Orthorhombic Sc8AlInBi2N4 from first principles

Sc8AlInBi2N4 was derived from Sc4InBiN2 (P-6m2) by replacing 50% of the In by Al in an ordered pattern.

How was it computed?
Structure relaxed by r2SCAN in our DFT code. Also run on that structure: the hybrid HSE06 (our DFT code). Relaxed separately: PBEsol (our DFT code).

Computing times, on virtual CPUs of a shared Intel Xeon server
Method | k-points | One run
r2SCAN (our DFT code) | 9×9×9 | 3.6 min on 8 CPUs
r2SCAN (VASP) | 9×9×9 | not given
PBEsol (our DFT code) | 9×9×9 | 6.6 min on 4 CPUs
HSE06 (our DFT code) | 9×9×9 | 6.2 min on 16 CPUs
One run is the wall time to compute the 16-atom cell from scratch, at fixed geometry with those k-points, plus any analysis of its bands, orbitals and charges, which differs between methods.

HSE06 tends to make a metal's bands too wide and its moments too large, so a GGA is often nearer to measurement. The density of states is a broadened average over interpolated bands, and can be 20% or more from the value at the Fermi level itself.

What does the calculation predict?
Formation energy (eV/atom): r2SCAN gives −1.296, PBEsol gives −1.268
Volume per atom (Å³): r2SCAN gives 17.19, PBEsol gives 16.78
Density of states within 0.4 eV of E_F (states/eV per atom): r2SCAN gives 0.46, HSE06 gives 0.39, PBEsol gives 0.49

It has no band gap in r2SCAN, and the states at the Fermi level are mainly Sc d. It has none in HSE06 either.

What is known of its stability?
At 0 K, the machine-learned potential PET-OMAD-S finds it unstable, with imaginary vibration in a supercell of 32 atoms (down to 45i cm⁻¹).

Where are the atoms?
{"space_group": "Imm2 (No. 44)", "abc_angstrom": [3.321, 28.836, 5.744], "angles": [90, 90, 90], "sites": [["N", "4d", 0, 0.3739, 0.3332], ["N", "4d", 0, 0.1259, 0.3336], ["Sc", "4d", 0, 0.1651, 0.0012], ["Sc", "4d", 0, 0.3351, 0.9991], ["Sc", "4d", 0, 0.084, 0.6692], ["Sc", "4d", 0, 0.4168, 0.664], ["Al", "2a", 0, 0, 0.9979], ["In", "2b", 0, 0.5, 0.0022], ["Bi", "4d", 0, 0.2499, 0.6663]]}